Relaxed structures: C

In a sheet of pure C, one C atom in 32 was replaced by O, F or As. All runs used one cell of 32 atoms, in which the atoms and the in-plane lattice relaxed.

F substituting for C in a sheet of C, 1 in 32, spin-polarized, relaxed in PBE (Quantum ESPRESSO):
32
Lattice="9.967 0 0 -4.9835 8.6317 0 0 0 13" pbc="T T F"
F 0 0 6.5
C 2.535 0.004 6.5
C 4.983 0.007 6.5
C 7.432 0.004 6.5
C 2.51 1.449 6.5
C 4.983 1.44 6.5
C 7.457 1.449 6.5
C 0 1.693 6.5
C 1.271 2.193 6.5
C 3.741 2.16 6.5
C 6.226 2.16 6.5
C 8.696 2.193 6.5
C -1.253 3.627 6.5
C 1.253 3.627 6.5
C 3.739 3.596 6.5
C 6.228 3.596 6.5
C 0 4.328 6.5
C 2.497 4.313 6.5
C 4.983 4.312 6.5
C 7.47 4.313 6.5
C -2.469 5.733 6.5
C 2.469 5.733 6.5
C 4.983 5.733 6.5
C 0 5.754 6.5
C 3.72 6.434 6.5
C 6.247 6.434 6.5
C -1.235 6.468 6.5
C 1.235 6.468 6.5
C -3.517 7.785 6.5
C 3.517 7.785 6.5
C -1.216 7.903 6.5
C 1.216 7.903 6.5

As substituting for C in a sheet of C, 1 in 32, spin-polarized, relaxed in PBE (Quantum ESPRESSO):
32
Lattice="9.9122 0 0 -4.9561 8.5842 0 0 0 13" pbc="T T F"
C -0.006 5.721 6.23
C 4.95 0.002 6.311
C -1.249 3.589 6.326
C 1.237 3.589 6.326
C -0.006 4.295 6.271
C 2.475 4.288 6.311
C 7.425 4.288 6.311
C -2.474 5.711 6.326
C 2.462 5.711 6.326
C -1.241 6.434 6.271
C 1.229 6.434 6.271
C -1.231 7.863 6.326
C 1.219 7.863 6.326
C 4.95 1.426 6.396
C 3.707 2.142 6.437
C 6.193 2.142 6.437
C 3.709 3.576 6.396
C 6.192 3.576 6.396
C 4.95 4.295 6.437
C 2.482 1.434 6.571
C 7.419 1.434 6.571
C -1.25 2.186 6.57
C 1.239 2.186 6.57
C 4.95 5.71 6.571
C -3.69 6.411 6.57
C 3.678 6.411 6.57
C -2.445 8.566 6.57
C 2.433 8.566 6.57
C -0.006 1.592 6.828
C -3.581 7.785 6.828
C 3.569 7.785 6.828
As 4.95 8.582 7.875
